Trigonal BaMgS2O8 from first principles

The starting structure is a calculated one from the Alexandria database (agm004877743).

Structure relaxed by r2SCAN in our DFT code. Also run on that structure: the hybrid HSE06 (our DFT code). Relaxed separately: PBEsol (our DFT code) and the machine-learned potential SevenNet-0+D3(BJ).

Computing times, on virtual CPUs of a shared AMD EPYC server
Method | k-points | One run
r2SCAN (our DFT code) | 6×6×6 | 43 s on 1 CPU
PBEsol (our DFT code) | 6×6×6 | 31 s on 1 CPU
MN12-L (VASP) | 6×6×6 | not given
r2SCAN+D3(BJ)-ATM (our DFT code) | 6×6×6 | 25 s on 1 CPU
HSE06 (our DFT code) | 3×3×3 | 28 s on 1 CPU
HSE12 (our DFT code) | 3×3×3 | 37 s on 1 CPU
HSE06+BSE (VASP) | 5×5×5 | not given
SevenNet-0+D3(BJ) | n/a | under 1 s on 1 CPU
One run is the wall time to compute the 12-atom cell from scratch, at fixed geometry with those k-points, plus any analysis of its bands, orbitals and charges, which differs between methods. The time of a method with +BSE in its name includes its semilocal bands and screening, but not the run whose gap it borrows.

The formation energy's elemental references include the S8 molecule.

Property | r2SCAN | HSE06 | PBEsol | SevenNet-0+D3(BJ)
Band gap (eV) | 7.01 | 8.16 | 6.12 | n/a
Formation energy (eV/atom) | −2.290 | n/a | −2.196 | −2.244
Volume per atom (Å³) | 12.70 | n/a | 12.59 | 12.77
Mean static permittivity | 7.4 | n/a | 8.3 | n/a
Bulk modulus (GPa) | n/a | n/a | 55 | 56
Harmonic-mean electron mass (m_e) | 0.494 | n/a | 0.492 | n/a

In r2SCAN the gap is indirect; the valence edge is mainly O p. Excitons were added by the Bethe-Salpeter equation (HSE06+BSE, in VASP), on PBEsol bands moved rigidly to the gap of HSE06. In tests, such excitons' binding energies lay up to 35% above those of published calculations. The ions are held still. In a polar crystal their screening weakens the real binding, at times severalfold if it is well under 1 eV. The equation's k-mesh and limited bands can put its refractive index 5% off, or 10% near the absorption edge. HSE06's gap is often 1 to 3 eV too narrow in a wide-gap crystal, and about 1 eV in a thin film, which puts the excitons too low by as much, and an index up to 15% too high. In HSE06+BSE, the lowest direct exciton's binding energy is 1.15 eV, the lowest bright exciton's energy is 7.07 eV and the mean refractive index at 589 nm is 1.71. The binding energy counts from the smallest direct gap, and that exciton is bright.

At 0 K, r2SCAN finds no imaginary vibration at the zone centre.

The crystal is trigonal (R-3). Its primitive cell in POSCAR format:
BaMgS2O8
1.0
0 2.4516 -4.2462
0 -4.9031 0
-7.321 0 2.8308
O Mg S Ba
8 1 2 1
Direct
0.3782 0.6891 0.0673
0.6218 0.3109 0.9327
0.2558 0.7523 0.3318
0.7442 0.2477 0.6682
0.8282 0.0759 0.3318
0.1718 0.9241 0.6682
0.5795 0.5035 0.3318
0.4205 0.4965 0.6682
0 0.5 0.5
0.5138 0.7569 0.2706
0.4862 0.2431 0.7294
0 0 0

Mg has 6 O at 2.08 Å; S has 4 O at 1.48 to 1.49 Å.